BaSe2S (P-421m)

The starting structure is a calculated one from the Open Quantum Materials Database.

HSE06: hybrid DFT (our DFT code), gave the structure
r2SCAN: meta-GGA DFT (our DFT code), relaxed for itself
PET-OMat-S: machine-learned potential, relaxed for itself
rSCAN: meta-GGA DFT (VASP), relaxed for itself

Computing times, on virtual CPUs of a shared AMD EPYC server
Method | k-points | One run
HSE06 (our DFT code) | 4×4×6 | 2 min on 2 CPUs
r2SCAN (our DFT code) | 4×4×6 | 58 s on 1 CPU
rSCAN (VASP) | 4×4×6 | not given
mBEEF (VASP) | 4×4×6 | not given
HISS (our DFT code) | 3×3×4 | 1.8 min on 1 CPU
PET-OMat-S | n/a | under 1 s on 1 CPU
One run is the wall time to compute the 8-atom cell from scratch, at fixed geometry with those k-points, plus any analysis of its bands, orbitals and charges, which differs between methods. Semilocal runs correct the energies, forces and stresses of HISS (our DFT code) for a coarse k-mesh, and a single run's time leaves them out.

The formation energy's elemental references include the S8 molecule.

{"space_group": "P-421m (No. 113)", "abc_angstrom": [7.185, 7.185, 4.359], "angles": [90, 90, 90], "sites": [["S", "2c", 0.5, 0, 0.203], ["Se", "4e", 0.3142, 0.1858, 0.4744], ["Ba", "2a", 0, 0, 0]]}

Ba has 8 Se at 3.34 to 3.48 Å.

Property | Method and value
Band gap (eV) | HSE06 gives 1.93, r2SCAN gives 1.31, rSCAN gives 1.29
Formation energy (eV/atom) | HSE06 gives −1.144, r2SCAN gives −1.221, PET-OMat-S gives −0.994
Volume per atom (Å³) | HSE06 gives 28.12, r2SCAN gives 28.18, PET-OMat-S gives 29.01, rSCAN gives 28.07
Bulk modulus (GPa) | PET-OMat-S gives 30
Harmonic-mean electron mass (m_e) | r2SCAN gives 0.504
Harmonic-mean hole mass (m_e) | r2SCAN gives 0.98
Shear modulus (GPa) | PET-OMat-S gives 14
Debye temperature from elasticity (K) | PET-OMat-S gives 187
Highest TO phonon at Γ (cm⁻¹) | HSE06 gives 392, r2SCAN gives 365, PET-OMat-S gives 348

In HSE06 the gap is indirect. Local-orbital PBEsol in the program CP2K disagrees on the harmonic-mean hole mass, giving 0.63 m_e. PBEsol+D3 in the program GPAW disagrees on the harmonic-mean hole mass, giving 0.63 m_e.

At 0 K, HSE06 finds no imaginary vibration at the zone centre.